Relaxed structures: Bi3SbTe6

Sheets with different numbers of (100) layers were taken from layered Bi3SbTe6, stacked as in the bulk. Indices refer to the conventional cell of the ordered crystal (Cm). On the hexagonal axes of the simpler crystal in which Sb and Bi aren't told apart, (100) is of the type {0001}. Each sheet stands free in vacuum, and its atoms and in-plane lattice relaxed.

A sheet of Bi3SbTe6 (Cm), 2 layers, relaxed in PBE+D3(BJ):
20
Lattice="7.5204 0 0 0 4.3353 0 0 0 30.5568" pbc="T T F"
Te 1.178 2.168 6.437
Te 5.083 0 6.474
Bi 2.495 0 8.162
Sb 6.277 2.168 8.152
Te 7.499 0 10.149
Te 3.784 2.168 10.162
Bi 5.003 0 12.225
Bi 1.252 2.168 12.172
Te 2.494 0 13.968
Te 6.279 2.168 13.955
Te 7.475 0 16.59
Te 3.817 2.168 16.608
Sb 5.037 0 18.296
Bi 1.26 2.168 18.338
Te 2.546 0 20.318
Te 6.238 2.168 20.284
Bi 0.008 0 22.318
Bi 3.769 2.168 22.4
Te 5.042 0 24.119
Te 1.241 2.168 24.092

A sheet of Bi3SbTe6 (Cm), 3 layers, relaxed in PBE+D3(BJ):
30
Lattice="7.5298 0 0 0 4.3421 0 0 0 40.6252" pbc="T T F"
Te 1.181 2.171 6.431
Te 5.092 0 6.467
Sb 6.286 2.171 8.143
Bi 2.499 0 8.151
Te 7.511 0 10.136
Te 3.79 2.171 10.149
Bi 5.01 0 12.207
Bi 1.254 2.171 12.155
Te 2.498 0 13.948
Te 6.287 2.171 13.936
Te 7.479 0 16.555
Te 3.823 2.171 16.577
Sb 5.036 0 18.262
Bi 1.255 2.171 18.292
Te 2.546 0 20.273
Te 6.251 2.171 20.251
Bi 0.009 0 22.277
Bi 3.768 2.171 22.336
Te 5.043 0 24.06
Te 1.248 2.171 24.067
Te 2.574 0 26.696
Te 6.236 2.171 26.679
Bi 0.014 0 28.423
Sb 3.795 2.171 28.382
Te 4.997 0 30.366
Te 1.299 2.171 30.399
Bi 6.289 2.171 32.397
Bi 2.525 0 32.478
Te 7.523 0 34.167
Te 3.798 2.171 34.194
